Monoclinic ScGa2Al3N6 from first principles

ScGa2Al3N6 was derived from ScAlN2 (R-3m; itself made from ScN by substitution) by replacing 66.7% of the Sc by Ga in an ordered pattern.

How was it computed?
We optimised the atoms and lattice with plane-wave PBEsol in our DFT code, keeping the symmetry. We then ran the hybrid PBE0 (VASP) and PBE (GPAW) on the result.

Computing times, on virtual CPUs of a shared Intel Xeon (Granite Rapids) server
Method | k-points | One run
PBEsol (our DFT code) | 5×6×6 | 52 s on 1 CPU
PBE (GPAW) | 5×6×6 | not given
PBE0 (VASP) | 3×3×3 | not given
One run is the wall time to compute the 12-atom cell from scratch, at fixed geometry with those k-points, plus any analysis of its bands, orbitals and charges, which differs between methods.

The PBE0 k-mesh misses a band edge, which was reached by a step of 0.29 eV along the PBEsol bands.

What does the calculation predict?
Property | Method and value
Band gap (eV) | PBEsol gives 2.87, PBE0 gives 5.07, PBE gives 2.92
Formation energy (eV/atom) | PBEsol gives −1.033
Volume per atom (Å³) | PBEsol gives 9.16
Mean static permittivity | PBEsol gives 32.7
Bulk modulus (GPa) | PBEsol gives 239
Harmonic-mean hole mass (m_e) | PBEsol gives 0.63, PBE gives 0.54

In PBEsol the gap is indirect; the valence edge is mainly N p; the conduction edge is mainly Sc d.

What is known of its stability?
At 0 K, PBEsol finds no imaginary vibration at the zone centre. Its PBEsol energy of mixing from ScAlN2 and GaAlN2 in the R-3m structure is +6 meV/atom.

Where are the atoms?
The crystal is monoclinic (C2/m). Its primitive cell in extended XYZ format, in Å:
12
Lattice="-1.4676 -0.8473 -4.8529 -0.0039 5.1158 -0.0045 4.4246 2.5545 -0.009" pbc="T T T"
N 0.041 5.099 -3.714
N 1.443 2.539 -3.735
N 2.954 5.161 -3.718
N 2.946 6.776 -1.157
N 0.036 1.727 -1.127
N 1.435 4.283 -1.153
Al 0.006 5.098 -0.004
Al 1.474 2.557 -0.004
Al 2.937 5.131 -0.009
Ga 1.478 0.854 -2.431
Ga 0.001 3.412 -2.431
Sc 2.952 3.41 -2.435